Trigonal ZnMoF6 from first principles

This crystal was derived from MgMoF6 (P-31c) by replacing Mg by Zn.

Method
We optimised the atoms and lattice with plane-wave PBEsol in our DFT code, keeping the symmetry. For comparison we relaxed it with the machine-learned potential MACE-MPA-0, r2SCAN (our DFT code) and the hybrid HISS (our DFT code).

Computing times, on virtual CPUs of a shared AMD EPYC server
Method | k-points | One run
PBEsol (our DFT code) | 7×7×3 | 36 s on 1 CPU
r2SCAN (our DFT code) | 7×7×3 | 43 s on 1 CPU
HISS (our DFT code) | 7×7×3 | 46 s on 12 CPUs
HSE06 (our DFT code) | 7×7×3 | 42 s on 12 CPUs
HSE06 (VASP) | 4×4×2 | not given
MACE-MPA-0 | n/a | under 1 s on 1 CPU
PBEsol+DMFT (w2dynamics) | 8×8×4 | not given
One run is the wall time to compute the 16-atom cell from scratch, at fixed geometry with those k-points, plus any analysis of its bands, orbitals and charges, which differs between methods. DMFT's k-points and times are for primitive cells, which can have fewer atoms, and one run covers its bands and all the iterations of its loop.

HISS is a doubly range-separated hybrid on PBE, with exact exchange only at middle range. The density of states is a broadened average over interpolated bands, and can be 20% or more from the value at the Fermi level itself. Bulk ZnMoF6 was computed with parallel spins. At its relaxed geometry under PBEsol, one antiparallel start ends about 15 meV per magnetic atom higher, and no other order was tried.

Structure
Trigonal, P-31c (No. 163), with a = 5.035 Å, c = 9.461 Å
F 12i (0.0291, 0.3270, 0.122)
Zn 2c (1/3, 2/3, 1/4)
Mo 2b (0, 0, 0)

Stability
At 0 K, PBEsol finds no imaginary vibration at the zone centre, though the hybrid HSE06 in our DFT code finds almost no stiffness against one strain.

Properties
Band gap (eV): PBEsol gives 0.00, r2SCAN gives 0.47
Formation energy (eV/atom): PBEsol gives −2.338, r2SCAN gives −2.646
Spin moment per atom (μB): PBEsol gives 0.25, r2SCAN gives 0.25, HISS gives 0.25
Volume per atom (Å³): PBEsol gives 12.98, MACE-MPA-0 gives 14.24, r2SCAN gives 12.81, HISS gives 13.38
Bulk modulus (GPa): PBEsol gives 32, MACE-MPA-0 gives 29, r2SCAN gives 39
Density of states within 0.4 eV of E_F (states/eV per atom): PBEsol gives 0.50
Shear modulus (GPa): PBEsol gives 22, MACE-MPA-0 gives 19, r2SCAN gives 20

It has no band gap in PBEsol, and the states at the Fermi level are mainly Mo d. Local-orbital LDA in the program CP2K has no result, as it didn't converge within the allowed steps. Dynamical mean-field theory (PBEsol+DMFT in w2dynamics; U = 3.7 eV and J = 0.53 eV on Mo d; a static U of 12 eV on F p) describes the paramagnet at 600 K. Such results depend on U and J, and a gap is typically 0.6 eV off. The paramagnet is an insulator, whose states are 83% Mo d just below the gap and 89% just above. It has a gap of about 1.3 eV and unscreened d moments of up to 1.9 μB.